Relaxed structures: TiZn2Al5

In TiZn2Al5, a fraction x of the Ti atoms was replaced by Zr. Every composition used one cell of 16 atoms with 2 of these sites, and the atoms and the lattice relaxed.

TiZn2Al5 (P-1), relaxed in r2SCAN:
{"group": "P-1", "cell": {"a": 3.86, "b": 3.899, "c": 8.68, "alpha": 83.97, "beta": 77.38, "gamma": 89.88}, "sites": [["Al", "1e", 0.5, 0.5, 0], ["Al", "2i", 0.1207, 0.5647, 0.7547], ["Al", "2i", 0.3803, 0.9337, 0.2434], ["Ti", "1a", 0, 0, 0], ["Zn", "2i", 0.261, 0.2893, 0.4797]]}

TiZn2Al5 (P-1), relaxed in PBEsol:
{"group": "P-1", "cell": {"a": 3.847, "b": 3.89, "c": 8.656, "alpha": 83.63, "beta": 77.38, "gamma": 89.9}, "sites": [["Al", "1e", 0.5, 0.5, 0], ["Al", "2i", 0.1214, 0.5702, 0.7538], ["Al", "2i", 0.3795, 0.9289, 0.2446], ["Ti", "1a", 0, 0, 0], ["Zn", "2i", 0.2589, 0.2803, 0.4835]]}

TiZn2Al5 (P-1), relaxed in HSE06:
{"group": "P-1", "cell": {"a": 3.872, "b": 3.905, "c": 8.784, "alpha": 84.39, "beta": 77.48, "gamma": 89.9}, "sites": [["Al", "1e", 0.5, 0.5, 0], ["Al", "2i", 0.1195, 0.5594, 0.7574], ["Al", "2i", 0.3825, 0.9401, 0.2385], ["Ti", "1a", 0, 0, 0], ["Zn", "2i", 0.2601, 0.2823, 0.4809]]}

ZrTiZn4Al10 (P-1), relaxed in PBEsol:
{"group": "P-1", "cell": {"a": 5.518, "b": 5.528, "c": 8.738, "alpha": 103.39, "beta": 94.28, "gamma": 90.62}, "sites": [["Al", "1c", 0, 0.5, 0], ["Al", "1d", 0.5, 0, 0], ["Al", "2i", 0.2251, 0.6509, 0.7498], ["Al", "2i", 0.2295, 0.156, 0.7512], ["Al", "2i", 0.2762, 0.8458, 0.2505], ["Al", "2i", 0.2788, 0.3512, 0.2497], ["Ti", "1e", 0.5, 0.5, 0], ["Zn", "2i", 0.0083, 0.7278, 0.4829], ["Zn", "2i", 0.4829, 0.7722, 0.5179], ["Zr", "1a", 0, 0, 0]]}

ZrTiZn4Al10 (P-1), relaxed in HSE06:
{"group": "P-1", "cell": {"a": 5.552, "b": 5.559, "c": 8.871, "alpha": 102.83, "beta": 94.84, "gamma": 90.48}, "sites": [["Al", "1c", 0, 0.5, 0], ["Al", "1d", 0.5, 0, 0], ["Al", "2i", 0.2198, 0.6568, 0.753], ["Al", "2i", 0.2259, 0.1635, 0.7577], ["Al", "2i", 0.2806, 0.8398, 0.2468], ["Al", "2i", 0.2841, 0.3452, 0.2441], ["Ti", "1e", 0.5, 0.5, 0], ["Zn", "2i", 0.0042, 0.7277, 0.4817], ["Zn", "2i", 0.4787, 0.7732, 0.5201], ["Zr", "1a", 0, 0, 0]]}

ZrZn2Al5 (P-1), relaxed in r2SCAN:
{"group": "P-1", "cell": {"a": 3.948, "b": 3.972, "c": 8.874, "alpha": 84.37, "beta": 77.27, "gamma": 89.93}, "sites": [["Al", "1e", 0.5, 0.5, 0], ["Al", "2i", 0.1253, 0.5631, 0.7471], ["Al", "2i", 0.3756, 0.935, 0.2513], ["Zn", "2i", 0.2636, 0.3096, 0.4737], ["Zr", "1a", 0, 0, 0]]}

ZrZn2Al5 (P-1), relaxed in PBEsol:
{"group": "P-1", "cell": {"a": 3.919, "b": 3.957, "c": 8.82, "alpha": 83.69, "beta": 77.46, "gamma": 89.87}, "sites": [["Al", "1e", 0.5, 0.5, 0], ["Al", "2i", 0.1245, 0.5726, 0.7462], ["Al", "2i", 0.3758, 0.9259, 0.2536], ["Zn", "2i", 0.2604, 0.2904, 0.4812], ["Zr", "1a", 0, 0, 0]]}

ZrZn2Al5 (P-1), relaxed in HSE06:
{"group": "P-1", "cell": {"a": 3.95, "b": 3.978, "c": 8.956, "alpha": 84.47, "beta": 77.42, "gamma": 89.94}, "sites": [["Al", "1e", 0.5, 0.5, 0], ["Al", "2i", 0.1239, 0.5625, 0.7493], ["Al", "2i", 0.3775, 0.9364, 0.2478], ["Zn", "2i", 0.2602, 0.2901, 0.48], ["Zr", "1a", 0, 0, 0]]}
